Relaxed structures: FePt5Zn4

Films of FePt5Zn4 were cut with (110) or (101) faces. Each has the bulk's composition, and bare surfaces. Indices refer to the conventional cell of the ordered crystal (P4/mmm). On the tetragonal axes of the simpler crystal in which Fe and Zn aren't told apart, (110) is of the type {110} and (101) is of the type {501}. The in-plane lattice was held at the bulk's, and all atoms relaxed.

The (110) surface of FePt5Zn4 (P4/mmm), 7.9 Å film, spin-polarized, relaxed in r2SCAN:
40
Lattice="17.6063 0 0 0 4.0041 0 0 0 18.9615" pbc="T T F"
Zn 3.554 2.002 6.332
Zn 7.058 2.002 6.345
Zn 10.548 2.002 6.345
Zn 14.052 2.002 6.332
Pt 5.312 0 6.53
Pt 8.803 0 6.545
Pt 12.294 0 6.53
Pt 1.824 0 6.612
Pt 15.782 0 6.612
Fe 0 2.002 6.702
Fe 0 0 8.485
Zn 3.607 0 8.475
Zn 7.059 0 8.474
Zn 10.547 0 8.474
Zn 13.999 0 8.475
Pt 1.821 2.002 8.517
Pt 5.32 2.002 8.465
Pt 8.803 2.002 8.475
Pt 12.287 2.002 8.465
Pt 15.786 2.002 8.517
Pt 1.821 0 10.445
Pt 15.786 0 10.445
Pt 5.32 0 10.496
Pt 8.803 0 10.486
Pt 12.287 0 10.496
Fe 0 2.002 10.476
Zn 3.607 2.002 10.486
Zn 7.059 2.002 10.488
Zn 10.547 2.002 10.488
Zn 13.999 2.002 10.486
Fe 0 0 12.259
Pt 1.824 2.002 12.35
Pt 15.782 2.002 12.35
Pt 5.312 2.002 12.431
Pt 8.803 2.002 12.416
Pt 12.294 2.002 12.431
Zn 3.554 0 12.629
Zn 7.058 0 12.617
Zn 10.548 0 12.617
Zn 14.052 0 12.629

The (110) surface of FePt5Zn4 (P4/mmm), 7.9 Å film, spin-polarized, relaxed in PBEsol:
40
Lattice="17.5555 0 0 0 3.9744 0 0 0 18.9615" pbc="T T F"
Zn 3.516 1.987 6.357
Zn 7.027 1.987 6.363
Zn 10.529 1.987 6.363
Zn 14.04 1.987 6.357
Pt 5.277 0 6.55
Pt 12.278 0 6.55
Pt 1.776 0 6.628
Pt 8.778 0 6.561
Pt 15.779 0 6.628
Fe 0 1.987 6.722
Fe 0 0 8.498
Zn 3.569 0 8.481
Zn 7.031 0 8.478
Zn 10.524 0 8.478
Zn 13.987 0 8.481
Pt 1.785 1.987 8.523
Pt 5.295 1.987 8.474
Pt 8.778 1.987 8.482
Pt 12.26 1.987 8.474
Pt 15.771 1.987 8.523
Pt 1.785 0 10.439
Pt 15.771 0 10.439
Pt 5.295 0 10.488
Pt 8.778 0 10.48
Pt 12.26 0 10.488
Fe 0 1.987 10.464
Zn 3.569 1.987 10.48
Zn 7.031 1.987 10.483
Zn 10.524 1.987 10.483
Zn 13.987 1.987 10.48
Fe 0 0 12.239
Pt 1.776 1.987 12.334
Pt 15.779 1.987 12.334
Pt 5.277 1.987 12.412
Pt 8.778 1.987 12.4
Pt 12.278 1.987 12.412
Zn 3.516 0 12.604
Zn 7.027 0 12.598
Zn 10.529 0 12.598
Zn 14.04 0 12.604

The (101) surface of FePt5Zn4 (P4/mmm), 11.1 Å film, spin-polarized, relaxed in r2SCAN:
40
Lattice="17.8325 0 0 0 2.8313 0 0 0 23.5525" pbc="T T F"
Zn 10.383 0 6.514
Pt 1.344 1.416 6.667
Zn 13.916 0 7.118
Pt 5.071 1.416 7.124
Pt 8.558 1.416 7.569
Fe 17.379 0 7.861
Zn 3.109 0 7.969
Pt 11.964 1.416 8.005
Zn 6.613 0 8.584
Pt 15.388 1.416 8.678
Zn 9.981 0 9.234
Pt 1.189 1.416 9.375
Zn 13.386 0 9.812
Pt 4.553 1.416 9.827
Fe 16.959 0 10.372
Pt 8.002 1.416 10.37
Pt 11.437 1.416 10.898
Zn 2.679 0 11.003
Zn 6.086 0 11.481
Pt 14.964 1.416 11.47
Zn 9.519 0 12.071
Pt 0.641 1.416 12.082
Zn 12.927 0 12.549
Pt 4.168 1.416 12.655
Fe 16.479 0 13.181
Pt 7.604 1.416 13.182
Zn 2.22 0 13.74
Pt 11.052 1.416 13.726
Pt 14.417 1.416 14.178
Zn 5.625 0 14.319
Pt 0.217 1.416 14.875
Zn 8.992 0 14.968
Pt 3.641 1.416 15.547
Zn 12.497 0 15.584
Fe 16.059 0 15.692
Pt 7.047 1.416 15.983
Zn 1.689 0 16.434
Pt 10.534 1.416 16.429
Pt 14.261 1.416 16.885
Zn 5.222 0 17.038

The (101) surface of FePt5Zn4 (P4/mmm), 11.1 Å film, spin-polarized, relaxed in PBEsol:
40
Lattice="17.779 0 0 0 2.8103 0 0 0 23.5525" pbc="T T F"
Zn 10.338 0 6.552
Pt 1.341 1.405 6.695
Pt 5.053 1.405 7.148
Zn 13.883 0 7.164
Pt 8.497 1.405 7.596
Fe 17.342 0 7.887
Zn 3.085 0 7.996
Pt 11.921 1.405 8.043
Zn 6.568 0 8.631
Pt 15.369 1.405 8.714
Zn 9.945 0 9.245
Pt 1.158 1.405 9.389
Zn 13.364 0 9.833
Pt 4.52 1.405 9.836
Fe 16.907 0 10.385
Pt 7.988 1.405 10.387
Pt 11.403 1.405 10.903
Zn 2.646 0 11.015
Zn 6.058 0 11.475
Pt 14.947 1.405 11.477
Zn 9.5 0 12.078
Pt 0.611 1.405 12.075
Zn 12.913 0 12.538
Pt 4.155 1.405 12.65
Fe 16.431 0 13.167
Pt 7.57 1.405 13.165
Zn 2.195 0 13.72
Pt 11.038 1.405 13.717
Pt 14.4 1.405 14.163
Zn 5.614 0 14.308
Pt 0.189 1.405 14.838
Zn 8.99 0 14.921
Pt 3.638 1.405 15.51
Zn 12.474 0 15.557
Fe 15.996 0 15.666
Pt 7.062 1.405 15.956
Zn 1.675 0 16.388
Pt 10.505 1.405 16.405
Pt 14.217 1.405 16.858
Zn 5.221 0 17.001
